Relaxed structures: Y2Sc4InN7

In Y2Sc4InN7, one Sc atom in 12 (site 2 of 2) was replaced by Cd, Lu or Hf. All runs used one cell of 42 atoms, in which the atoms and the lattice relaxed.

Y2Sc4InN7 (R-3m), relaxed in r2SCAN:
{"group": "R-3m", "cell": {"a": 3.29, "c": 55.877}, "sites": [["In", "3a", 0, 0, 0], ["N", "3b", 0, 0, 0.5], ["N", "6c", 0, 0, 0.0749], ["N", "6c", 0, 0, 0.2125], ["N", "6c", 0, 0, 0.3574], ["Sc", "6c", 0, 0, 0.1438], ["Sc", "6c", 0, 0, 0.4313], ["Y", "6c", 0, 0, 0.2843]]}

Y2Sc4InN7 (R-3m), relaxed in PBEsol:
{"group": "R-3m", "cell": {"a": 3.27, "c": 55.455}, "sites": [["In", "3a", 0, 0, 0], ["N", "3b", 0, 0, 0.5], ["N", "6c", 0, 0, 0.075], ["N", "6c", 0, 0, 0.2125], ["N", "6c", 0, 0, 0.3576], ["Sc", "6c", 0, 0, 0.1438], ["Sc", "6c", 0, 0, 0.4314], ["Y", "6c", 0, 0, 0.2842]]}

Y2Sc4InN7 (R-3m), relaxed in r2SCAN+D3(BJ)-ATM:
{"group": "R-3m", "cell": {"a": 3.282, "c": 55.738}, "sites": [["In", "3a", 0, 0, 0], ["N", "3b", 0, 0, 0.5], ["N", "6c", 0, 0, 0.075], ["N", "6c", 0, 0, 0.2125], ["N", "6c", 0, 0, 0.3574], ["Sc", "6c", 0, 0, 0.1438], ["Sc", "6c", 0, 0, 0.4313], ["Y", "6c", 0, 0, 0.2843]]}

Y2Sc4InN7 (started in R-3m), relaxed in HSE06:
{"group": "C2/m", "cell": {"a": 5.682, "b": 3.281, "c": 18.678, "beta": 95.81}, "sites": [["In", "2a", 0, 0, 0], ["N", "2d", 0, 0.5, 0.5], ["N", "4i", 0.0749, 0, 0.2245], ["N", "4i", 0.1424, 0.5, 0.9278], ["N", "4i", 0.2125, 0, 0.6377], ["Sc", "4i", 0.0687, 0.5, 0.7064], ["Sc", "4i", 0.1437, 0, 0.4312], ["Y", "4i", 0.2157, 0.5, 0.1469]]}

Cd substituting for Sc (site 2 of 2) in Y2Sc4InN7 (R-3m), 1 in 12, spin-polarized, relaxed in r2SCAN:
42
Lattice="0.0002 -5.7216 0.0003 -4.9552 -2.8607 -0.0003 1.6498 -0.9525 -18.6332" pbc="T T T"
N -3.305 -7.628 -17.28
N -1.654 -4.767 -17.28
N -0.002 -1.906 -17.28
Y -3.305 -5.721 -15.887
Y -0.001 -5.721 -15.894
Y -1.653 -2.86 -15.894
N -1.655 -6.673 -14.455
N -3.305 -3.815 -14.455
N -0.001 -3.813 -14.455
Sc -3.304 -7.639 -13.154
Sc -1.643 -4.762 -13.154
Sc -0.009 -1.902 -13.154
N -3.305 -5.721 -11.885
N -0.001 -5.721 -11.93
N -1.653 -2.86 -11.93
Sc -1.662 -6.669 -10.583
Sc -3.304 -3.825 -10.584
Sc 0.009 -3.809 -10.584
N -3.304 -7.746 -9.395
N -1.551 -4.709 -9.395
N -0.103 -1.848 -9.395
Cd -3.304 -5.721 -8.034
Sc 0 -5.721 -8.033
Sc -1.652 -2.861 -8.033
N -1.547 -6.736 -6.687
N -0.106 -3.875 -6.688
N -3.304 -3.692 -6.688
Sc -3.303 -7.62 -5.486
Sc -1.659 -4.772 -5.486
Sc 0.007 -1.911 -5.486
N -3.304 -5.721 -4.19
N -0.001 -5.721 -4.143
N -1.652 -2.86 -4.143
Y -1.649 -6.677 -2.744
Y -3.304 -3.81 -2.744
Y -0.004 -3.816 -2.744
N -3.304 -7.627 -1.333
N -1.653 -4.768 -1.333
N 0.001 -1.908 -1.333
In -3.304 -5.721 0.001
In -1.652 -2.86 0.001
In 0 0 0.001

Cd substituting for Sc (site 2 of 2) in Y2Sc4InN7 (R-3m), 1 in 12, spin-polarized, relaxed in PBEsol:
42
Lattice="0.0001 -5.6878 0.0004 -4.9258 -2.8438 -0.0004 1.6398 -0.9467 -18.4914" pbc="T T T"
N -3.286 -7.582 -17.139
N -1.644 -4.739 -17.139
N -0.001 -1.895 -17.14
Y -3.286 -5.687 -15.759
Y -0.001 -5.687 -15.767
Y -1.643 -2.843 -15.768
N -1.645 -6.634 -14.339
N -3.285 -3.792 -14.34
N 0 -3.79 -14.339
Sc -3.286 -7.594 -13.048
Sc -1.634 -4.733 -13.048
Sc -0.011 -1.889 -13.048
N -3.285 -5.687 -11.79
N -0.001 -5.687 -11.838
N -1.643 -2.843 -11.839
Sc -1.655 -6.628 -10.501
Sc -3.286 -3.805 -10.501
Sc 0.01 -3.784 -10.501
N -3.285 -7.705 -9.325
N -1.538 -4.678 -9.325
N -0.107 -1.834 -9.326
Cd -3.285 -5.687 -7.973
Sc -0.001 -5.687 -7.973
Sc -1.643 -2.843 -7.974
N -1.534 -6.698 -6.637
N -0.109 -3.854 -6.637
N -3.285 -3.666 -6.638
Sc -3.284 -7.573 -5.448
Sc -1.651 -4.745 -5.448
Sc 0.009 -1.901 -5.449
N -3.284 -5.688 -4.166
N 0 -5.687 -4.117
N -1.642 -2.844 -4.117
Y -1.638 -6.638 -2.727
Y -3.284 -3.787 -2.728
Y -0.004 -3.794 -2.727
N -3.284 -7.582 -1.335
N -1.643 -4.74 -1.335
N 0.002 -1.897 -1.335
In -3.284 -5.688 0.002
In -1.641 -2.844 0.001
In 0 -0.001 0.001

Cd substituting for Sc (site 2 of 2) in Y2Sc4InN7 (R-3m), 1 in 12, spin-polarized, relaxed in r2SCAN+D3(BJ)-ATM:
42
Lattice="0.0001 -5.7073 0.0004 -4.9427 -2.8535 -0.0004 1.6456 -0.9501 -18.5864" pbc="T T T"
N -3.297 -7.608 -17.237
N -1.65 -4.755 -17.237
N -0.002 -1.901 -17.237
Y -0.001 -5.706 -15.852
Y -1.649 -2.853 -15.853
Y -3.297 -5.706 -15.845
N -1.651 -6.657 -14.417
N -3.297 -3.805 -14.417
N -0.001 -3.803 -14.417
Sc -3.296 -7.619 -13.119
Sc -1.639 -4.75 -13.119
Sc -0.01 -1.897 -13.119
N -3.297 -5.706 -11.854
N -0.001 -5.706 -11.898
N -1.649 -2.853 -11.898
Sc -1.658 -6.652 -10.556
Sc -3.296 -3.816 -10.556
Sc 0.009 -3.799 -10.556
N -3.296 -7.726 -9.371
N -1.548 -4.697 -9.371
N -0.102 -1.844 -9.371
Cd -3.296 -5.707 -8.014
Sc 0 -5.707 -8.013
Sc -1.648 -2.853 -8.014
N -1.544 -6.718 -6.671
N -0.105 -3.865 -6.672
N -3.296 -3.684 -6.672
Sc -3.295 -7.601 -5.474
Sc -1.655 -4.761 -5.474
Sc 0.007 -1.907 -5.474
N -3.296 -5.707 -4.181
N -0.001 -5.707 -4.135
N -1.648 -2.853 -4.136
Y -1.645 -6.66 -2.738
Y -3.296 -3.801 -2.739
Y -0.004 -3.807 -2.738
N -3.296 -7.608 -1.331
N -1.649 -4.756 -1.331
N 0.001 -1.903 -1.331
In -3.296 -5.707 0.001
In -1.647 -2.853 0.001
In 0 0 0.001

Cd substituting for Sc (site 2 of 2) in Y2Sc4InN7 (R-3m), 1 in 12, spin-polarized, relaxed in HSE06:
42
Lattice="0.0003 -5.7045 0.0001 -4.9404 -2.8519 -0.0001 1.6462 -0.9504 -18.5934" pbc="T T T"
In -1.651 -6.652 -18.591
N -3.296 -7.604 -17.244
N -1.649 -4.752 -17.244
N -0.002 -1.9 -17.244
Y -3.296 -5.703 -15.858
Y -0.003 -5.703 -15.865
Y -1.65 -2.85 -15.865
N -1.651 -6.653 -14.428
N -3.296 -3.803 -14.428
N -0.001 -3.801 -14.428
Sc -3.294 -7.615 -13.133
Sc -1.639 -4.748 -13.133
Sc -0.01 -1.896 -13.133
N -3.292 -5.705 -11.863
N 0 -5.705 -11.907
N -1.647 -2.851 -11.907
Sc -1.653 -6.651 -10.565
Sc -3.291 -3.815 -10.563
Sc 0.012 -3.799 -10.563
N -3.29 -7.724 -9.376
N -1.543 -4.698 -9.376
N -0.098 -1.845 -9.375
Cd -3.29 -5.706 -8.016
Sc 0.003 -5.706 -8.015
Sc -1.644 -2.854 -8.015
N -1.54 -6.717 -6.668
N -0.101 -3.866 -6.67
N -3.29 -3.684 -6.67
Sc -3.291 -7.599 -5.467
Sc -1.652 -4.759 -5.467
Sc 0.008 -1.906 -5.469
N -3.294 -5.704 -4.175
N -0.001 -5.703 -4.13
N -1.649 -2.852 -4.13
Y -1.645 -6.656 -2.732
Y -3.296 -3.797 -2.732
Y -0.005 -3.804 -2.732
N -3.295 -7.603 -1.33
N -1.649 -4.754 -1.33
N 0 -1.901 -1.33
In -0.003 -5.703 0.002
In -1.65 -2.85 0.002

Lu substituting for Sc (site 2 of 2) in Y2Sc4InN7 (R-3m), 1 in 12, relaxed in r2SCAN:
42
Lattice="0 -5.7133 0 -4.9479 -2.8567 0 1.6494 -0.9523 -18.6708" pbc="T T T"
In -1.649 -6.666 -18.666
In 0 -3.809 -18.666
In 1.649 -0.952 -18.666
N -3.299 -7.618 -17.32
N -1.649 -4.761 -17.32
N 0 -1.904 -17.32
Y -3.299 -5.713 -15.932
Y 0 -5.713 -15.93
Y -1.649 -2.857 -15.93
N -1.65 -6.665 -14.485
N -3.299 -3.809 -14.485
N 0 -3.809 -14.485
Sc -3.299 -7.614 -13.2
Sc -1.652 -4.763 -13.2
Sc 0.003 -1.906 -13.2
N -3.298 -5.713 -11.923
N 0 -5.713 -11.923
N -1.649 -2.857 -11.923
Sc -1.638 -6.672 -10.644
Sc -3.299 -3.796 -10.644
Sc -0.011 -3.815 -10.644
N -3.299 -7.649 -9.361
N -1.622 -4.745 -9.361
N -0.027 -1.889 -9.361
Lu -3.299 -5.713 -8.052
Sc 0 -5.713 -8.052
Sc -1.649 -2.857 -8.052
N -1.622 -6.681 -6.741
N -3.299 -3.778 -6.742
N -0.027 -3.824 -6.742
Sc -3.298 -7.629 -5.461
Sc -1.639 -4.755 -5.461
Sc -0.01 -1.899 -5.461
N -3.299 -5.713 -4.177
N 0 -5.713 -4.176
N -1.649 -2.857 -4.176
Y -1.651 -6.665 -2.731
Y -3.299 -3.811 -2.731
Y 0.002 -3.808 -2.731
N -3.299 -7.618 -1.341
N -1.649 -4.761 -1.341
N 0 -1.904 -1.341

Lu substituting for Sc (site 2 of 2) in Y2Sc4InN7 (R-3m), 1 in 12, relaxed in PBEsol:
42
Lattice="-0.0001 -5.6789 -0.0001 -4.9181 -2.8395 0.0001 1.6398 -0.9467 -18.5306" pbc="T T T"
In -1.639 -6.626 -18.525
In 0 -3.786 -18.526
In 1.64 -0.947 -18.526
N -3.279 -7.572 -17.18
N -1.639 -4.732 -17.18
N 0 -1.893 -17.18
Y -3.279 -5.679 -15.807
Y 0 -5.679 -15.806
Y -1.639 -2.84 -15.806
N -1.64 -6.625 -14.37
N -3.279 -3.786 -14.37
N 0 -3.786 -14.37
Sc -3.279 -7.569 -13.096
Sc -1.642 -4.734 -13.096
Sc 0.002 -1.894 -13.096
N -3.278 -5.679 -11.831
N 0 -5.679 -11.831
N -1.639 -2.84 -11.831
Sc -1.63 -6.631 -10.563
Sc -3.279 -3.775 -10.563
Sc -0.01 -3.792 -10.563
N -3.279 -7.603 -9.291
N -1.612 -4.717 -9.291
N -0.027 -1.878 -9.291
Lu -3.278 -5.679 -7.993
Sc 0 -5.679 -7.993
Sc -1.639 -2.84 -7.993
N -1.613 -6.641 -6.693
N -3.279 -3.756 -6.693
N -0.026 -3.801 -6.693
Sc -3.278 -7.582 -5.424
Sc -1.63 -4.728 -5.424
Sc -0.009 -1.888 -5.424
N -3.278 -5.679 -4.151
N 0 -5.679 -4.15
N -1.639 -2.84 -4.15
Y -1.64 -6.625 -2.714
Y -3.278 -3.788 -2.714
Y 0.001 -3.785 -2.714
N -3.278 -7.573 -1.34
N -1.639 -4.733 -1.34
N 0 -1.893 -1.34

Lu substituting for Sc (site 2 of 2) in Y2Sc4InN7 (R-3m), 1 in 12, relaxed in r2SCAN+D3(BJ)-ATM:
42
Lattice="0 -5.6994 0 -4.9358 -2.8497 0 1.6453 -0.9499 -18.6245" pbc="T T T"
In -1.645 -6.649 -18.619
In 0 -3.8 -18.62
In 1.645 -0.95 -18.62
N -3.291 -7.599 -17.277
N -1.645 -4.749 -17.277
N 0 -1.9 -17.277
Y -3.291 -5.699 -15.891
Y 0 -5.699 -15.889
Y -1.645 -2.85 -15.889
N -1.646 -6.649 -14.447
N -3.29 -3.8 -14.447
N 0 -3.799 -14.447
Sc -3.291 -7.596 -13.166
Sc -1.648 -4.751 -13.166
Sc 0.003 -1.901 -13.166
N -3.29 -5.699 -11.892
N 0 -5.699 -11.892
N -1.645 -2.85 -11.892
Sc -1.635 -6.655 -10.617
Sc -3.291 -3.788 -10.617
Sc -0.01 -3.806 -10.617
N -3.291 -7.631 -9.338
N -1.618 -4.734 -9.338
N -0.027 -1.884 -9.338
Lu -3.29 -5.699 -8.033
Sc 0 -5.699 -8.032
Sc -1.645 -2.85 -8.032
N -1.618 -6.665 -6.726
N -3.291 -3.769 -6.726
N -0.027 -3.815 -6.726
Sc -3.29 -7.61 -5.449
Sc -1.636 -4.744 -5.449
Sc -0.009 -1.894 -5.449
N -3.29 -5.699 -4.169
N 0 -5.699 -4.167
N -1.645 -2.85 -4.167
Y -1.647 -6.648 -2.725
Y -3.29 -3.801 -2.725
Y 0.001 -3.799 -2.725
N -3.29 -7.599 -1.337
N -1.645 -4.749 -1.337
N 0 -1.9 -1.337

Lu substituting for Sc (site 2 of 2) in Y2Sc4InN7 (R-3m), 1 in 12, relaxed in HSE06:
42
Lattice="0.0001 -5.6987 0.0002 -4.9352 -2.8493 -0.0002 1.644 -0.9491 -18.6322" pbc="T T T"
In -1.646 -6.648 -18.626
In -0.001 -3.799 -18.627
In 1.644 -0.949 -18.627
N -3.29 -7.598 -17.286
N -1.645 -4.749 -17.286
N -0.001 -1.899 -17.286
Y -3.291 -5.698 -15.904
Y 0 -5.698 -15.901
Y -1.646 -2.849 -15.902
N -1.646 -6.648 -14.462
N -3.291 -3.799 -14.462
N 0 -3.798 -14.462
Sc -3.291 -7.594 -13.18
Sc -1.648 -4.75 -13.18
Sc 0.003 -1.901 -13.18
N -3.291 -5.698 -11.903
N 0 -5.698 -11.904
N -1.646 -2.849 -11.904
Sc -1.634 -6.655 -10.626
Sc -3.291 -3.785 -10.626
Sc -0.012 -3.806 -10.626
N -3.291 -7.636 -9.346
N -1.613 -4.73 -9.346
N -0.033 -1.88 -9.345
Lu -3.291 -5.698 -8.034
Sc -0.001 -5.698 -8.033
Sc -1.646 -2.849 -8.033
N -1.613 -6.667 -6.72
N -3.291 -3.761 -6.721
N -0.033 -3.817 -6.72
Sc -3.291 -7.61 -5.442
Sc -1.635 -4.742 -5.442
Sc -0.011 -1.893 -5.442
N -3.291 -5.698 -4.162
N 0 -5.698 -4.159
N -1.646 -2.849 -4.159
Y -1.647 -6.647 -2.719
Y -3.291 -3.801 -2.719
Y 0.001 -3.798 -2.719
N -3.291 -7.598 -1.335
N -1.646 -4.748 -1.335
N -0.001 -1.899 -1.335

Hf substituting for Sc (site 2 of 2) in Y2Sc4InN7 (R-3m), 1 in 12, relaxed in r2SCAN (doubtful):
42
Lattice="0.0022 -5.6943 0.0012 -4.9325 -2.8453 -0.0012 1.6381 -0.9457 -18.635" pbc="T T T"
In -1.649 -6.639 -18.629
In -3.294 -3.791 -18.631
In -0.005 -3.792 -18.629
N -3.292 -7.588 -17.291
N -1.649 -4.741 -17.291
N -0.005 -1.895 -17.29
Y -3.291 -5.691 -15.89
Y -0.001 -5.692 -15.887
Y -1.647 -2.845 -15.888
N -1.651 -6.638 -14.442
N -3.295 -3.793 -14.444
N -0.004 -3.791 -14.443
Sc -3.288 -7.588 -13.164
Sc -1.647 -4.745 -13.164
Sc 0.002 -1.899 -13.164
N -3.293 -5.689 -11.874
N -0.004 -5.691 -11.866
N -1.649 -2.843 -11.867
Sc -1.637 -6.646 -10.622
Sc -3.289 -3.788 -10.623
Sc -0.005 -3.799 -10.622
N -3.289 -7.552 -9.292
N -1.678 -4.762 -9.292
N 0.026 -1.913 -9.293
Hf -3.29 -5.691 -8.042
Sc -0.002 -5.692 -8.04
Sc -1.647 -2.844 -8.041
N -1.673 -6.625 -6.776
N -3.291 -3.831 -6.778
N 0.031 -3.776 -6.776
Sc -3.292 -7.594 -5.458
Sc -1.643 -4.738 -5.458
Sc -0.011 -1.891 -5.459
N -3.286 -5.693 -4.197
N 0.002 -5.695 -4.202
N -1.643 -2.846 -4.203
Y -1.647 -6.64 -2.734
Y -3.291 -3.793 -2.736
Y -0.002 -3.794 -2.735
N -3.287 -7.591 -1.35
N -1.643 -4.744 -1.35
N 0 -1.898 -1.352

Hf substituting for Sc (site 2 of 2) in Y2Sc4InN7 (R-3m), 1 in 12, relaxed in PBEsol:
42
Lattice="0.0023 -5.66 0.0014 -4.9029 -2.828 -0.0014 1.6273 -0.9395 -18.4964" pbc="T T T"
In -1.64 -6.598 -18.49
In -3.275 -3.768 -18.492
In -0.006 -3.769 -18.491
N -3.273 -7.541 -17.152
N -1.64 -4.712 -17.152
N -0.006 -1.883 -17.151
Y -3.271 -5.657 -15.767
Y -0.001 -5.658 -15.764
Y -1.637 -2.828 -15.766
N -1.641 -6.597 -14.328
N -3.276 -3.769 -14.331
N -0.005 -3.768 -14.329
Sc -3.268 -7.542 -13.062
Sc -1.637 -4.716 -13.062
Sc 0.002 -1.887 -13.062
N -3.274 -5.655 -11.783
N -0.004 -5.657 -11.776
N -1.639 -2.825 -11.777
Sc -1.627 -6.606 -10.541
Sc -3.269 -3.764 -10.543
Sc -0.006 -3.776 -10.541
N -3.269 -7.51 -9.226
N -1.665 -4.731 -9.226
N 0.022 -1.899 -9.227
Hf -3.271 -5.656 -7.984
Sc -0.002 -5.658 -7.982
Sc -1.638 -2.827 -7.983
N -1.659 -6.587 -6.726
N -3.271 -3.803 -6.728
N 0.027 -3.755 -6.727
Sc -3.272 -7.548 -5.422
Sc -1.633 -4.709 -5.422
Sc -0.012 -1.88 -5.423
N -3.267 -5.659 -4.171
N 0.002 -5.661 -4.176
N -1.633 -2.829 -4.177
Y -1.638 -6.599 -2.718
Y -3.272 -3.77 -2.72
Y -0.003 -3.77 -2.719
N -0.001 -1.886 -1.353
N -3.267 -7.545 -1.35
N -1.634 -4.715 -1.35

Hf substituting for Sc (site 2 of 2) in Y2Sc4InN7 (R-3m), 1 in 12, relaxed in r2SCAN+D3(BJ)-ATM:
42
Lattice="0.0021 -5.6805 0.0012 -4.9205 -2.8384 -0.0012 1.6342 -0.9435 -18.5891" pbc="T T T"
In -1.644 -6.623 -18.583
In -3.286 -3.782 -18.585
In -0.005 -3.783 -18.583
N -3.284 -7.569 -17.248
N -1.645 -4.73 -17.248
N -0.005 -1.89 -17.248
Y -3.282 -5.677 -15.85
Y -0.001 -5.678 -15.847
Y -1.643 -2.838 -15.848
N -1.646 -6.622 -14.405
N -3.287 -3.783 -14.407
N -0.004 -3.782 -14.406
Sc -3.28 -7.569 -13.13
Sc -1.642 -4.733 -13.13
Sc 0.002 -1.894 -13.13
N -3.285 -5.676 -11.844
N -0.004 -5.678 -11.836
N -1.645 -2.836 -11.838
Sc -1.633 -6.63 -10.595
Sc -3.281 -3.778 -10.597
Sc -0.005 -3.79 -10.596
N -3.281 -7.534 -9.27
N -1.673 -4.75 -9.27
N 0.025 -1.908 -9.271
Hf -3.282 -5.677 -8.023
Sc -0.001 -5.679 -8.021
Sc -1.643 -2.837 -8.022
N -1.668 -6.609 -6.76
N -3.282 -3.82 -6.761
N 0.03 -3.767 -6.76
Sc -3.284 -7.576 -5.446
Sc -1.639 -4.727 -5.446
Sc -0.011 -1.887 -5.447
N -3.278 -5.68 -4.188
N 0.002 -5.681 -4.193
N -1.639 -2.839 -4.194
Y -1.643 -6.624 -2.728
Y -3.283 -3.784 -2.73
Y -0.002 -3.785 -2.729
N -3.279 -7.573 -1.347
N -1.639 -4.732 -1.347
N 0 -1.893 -1.349
